Cubic NiCuAs from first principles

This crystal was modelled from NiZnAs (F-43m) by replacing Zn by Cu.

Method
Structure relaxed by r2SCAN in our DFT code. Relaxed separately: PBEsol (our DFT code).

Computing times, on virtual CPUs of a shared AMD EPYC server
Method | k-points | One run
r2SCAN (our DFT code) | 12×12×12 | 23 s on 1 CPU
PBEsol (our DFT code) | 12×12×12 | 20 s on 1 CPU
r2SCAN+rVV10 (our DFT code) | 12×12×12 | 16 s on 1 CPU
HSE06 (our DFT code) | 10×10×10 | 35 s on 4 CPUs
RPA@r2SCAN (VASP) | n/a | not given
PBEsol+DMFT (w2dynamics) | 18×18×18 | not given
One run is the wall time to compute the 3-atom cell from scratch, at fixed geometry with those k-points, plus any analysis of its bands, orbitals and charges, which differs between methods. The RPA's time for a cell covers about twenty starts of its program, on the primitive cell and several k-meshes, which count as one run. DMFT's k-points and times are for primitive cells, which can have fewer atoms, and one run covers its bands and all the iterations of its loop.

The properties listed below are for a state with no moment on Ni. The plasma energy is the unscreened one, from the bands' slopes on the Fermi surface, which was sampled on a fine grid of its own, and not on the k-mesh. It is not the plasmon's energy, which is shifted by transitions between bands. Among metals that have been measured, Drude fits to optical data mostly come within 10% of such values for simple and noble metals. They are up to about 40% lower for transition metals and their compounds, and lower still for strongly correlated ones. The resistivity is only the part that phonons cause in a perfect, ordered crystal, by the Boltzmann equation with harmonic phonons and no thermal expansion. In tests, half of 74 compounds measured 1.1 to 2 times r2SCAN's value, or 1.2 to 2.1 times PBEsol's, in part from their defects. A quarter measured more, carbides often several times as much, and a few about a third less than was computed. With a mean free path under about 3 nm a real metal's resistivity begins to saturate. That is left out, and may be why PBEsol puts titanium's and vanadium's about 25% high. Vanadium's is 60% high in r2SCAN, which makes its coupling too strong.

Properties
Formation energy (eV/atom): r2SCAN gives −0.088, PBEsol gives −0.086
Volume per atom (Å³): r2SCAN gives 13.94, PBEsol gives 13.76
Resistivity from phonons at 300 K (mean over directions), in μΩ cm: r2SCAN gives 24.4, PBEsol gives 29.0
Drude plasma energy (mean over directions), in eV: r2SCAN gives 7.05, PBEsol gives 6.93

It has no band gap in r2SCAN, and the states at the Fermi level are mainly Ni d and As p. It has none in HSE06 either. With denser meshes of phonons and over the Fermi surface, r2SCAN gives a resistivity from phonons at 300 K (mean over directions) of 21.6 μΩ cm. Dynamical mean-field theory (PBEsol+DMFT in w2dynamics; U = 8.5 eV and J = 0.93 eV on Ni d; a static U of 2 eV on As p) describes the paramagnet at 600 K. Such results depend on U and J, and some true Mott insulators stay metals. The paramagnet is a Fermi liquid. It has a mass enhancement of 1.2 and no large unscreened d moment.

Stability
At 0 K, r2SCAN finds no imaginary vibration in a supercell of 192 atoms. The RPA's numerical error is about 5 meV per atom in a crystal with a clear gap and 15 in one without, or at times three times that, so it doesn't resolve smaller differences. Its formation energies count from magnetic elements whose own energies can be 0.1 to 0.2 eV per atom off. In RPA@r2SCAN (VASP), at the r2SCAN geometry, this crystal's formation energy from the elements is −0.093 eV/atom.

Structure
The crystal is cubic (F-43m). Its primitive cell in extended XYZ format, in Å:
3
Lattice="0 2.7547 2.7547 2.7547 0 2.7547 2.7547 2.7547 0" pbc="T T T"
Ni 0 0 0
Cu 4.132 4.132 4.132
As 1.377 1.377 1.377